Magnetic moments of TiMn2P12 (C2/c)

The starting structure is Materials Project mp-16977.

VASP relaxed the atoms and the lattice in PBE, with PBE PAW potentials (P, Ti_pv, Mn_pv), a 520 eV cutoff, Gaussian smearing of 0.1 eV and 5×5×3 k-points along the computed cell's own vectors. The spins are collinear and spin–orbit coupling is left out, so no moment has an orbital part. An atom's moment is the part within a sphere round it, so the atoms' moments needn't add up to the cell's. In a test, a search of spin orders like the one below ended with antiparallel spins for three in four known antiferromagnets, and with parallel ones for seven in eight ferromagnets.

Computing times, on virtual CPUs of a shared Intel Xeon server
Method | k-points | Work | Runs | Total CPU time
PBE (VASP) | 5×5×3 | 1 cell of 30 atoms, relaxed | 4 | 8.2 h
A total includes any relaxation, mostly from another method's geometry, and further runs for band edges, spin states, other properties or references, whose cells and meshes can differ.

The PBE formation energy is against the pure elements, each relaxed by the same method, and has no fitted corrections. In a test on known compounds, such values lay typically 0.05 eV per atom from measured enthalpies, and over 0.18 in one case of ten. It doesn't show whether the crystal is stable against other compounds.

Property | Method and value
Net spin moment of the 30-atom cell | PBE gives 0.80 μB
Formation energy | PBE gives −0.419 eV/atom
Volume | PBE gives 14.94 Å³ per atom

In PBE the state given has parallel spins, and no gap or one of under 0.1 eV. Its spins started with sizes of 4 μB on Mn. The crystal was first relaxed from a start with parallel spins, and two other patterns of signs were then tried at that geometry. The first state is the one given. The nearest other had antiparallel spins that cancel, and lay within 1 meV per atom of Mn of it, above or below. So small a difference leaves the true order open. The relaxation kept the symmetry of the atoms and their starting spins. Any distortions of under 0.02 Å were then averaged out.

The crystal is monoclinic, C2/c (No. 15), with a = 16.044 Å, b = 5.799 Å, c = 10.650 Å, β = 115.2°. These and the sites are of the conventional cell, and the computed one has 30 atoms.

Element | Site | Position | Spin moment in PBE (μB)
P | 8f | 0.2262, 0.1782, 0.0748 | 0.00
P | 8f | 0.0621, 0.3530, 0.1668 | 0.00
P | 8f | 0.3439, 0.3240, 0.2573 | 0.00
P | 8f | 0.0331, 0.0493, 0.4278 | 0.00
P | 8f | 0.1170, 0.4505, 0.0064 | 0.00
P | 8f | 0.1781, 0.1726, 0.3357 | −0.01
Ti | 4e | 0, 0.6968, 1/4 | −0.02
Mn | 8f | 0.1826, 0.1899, 0.5463 | 0.26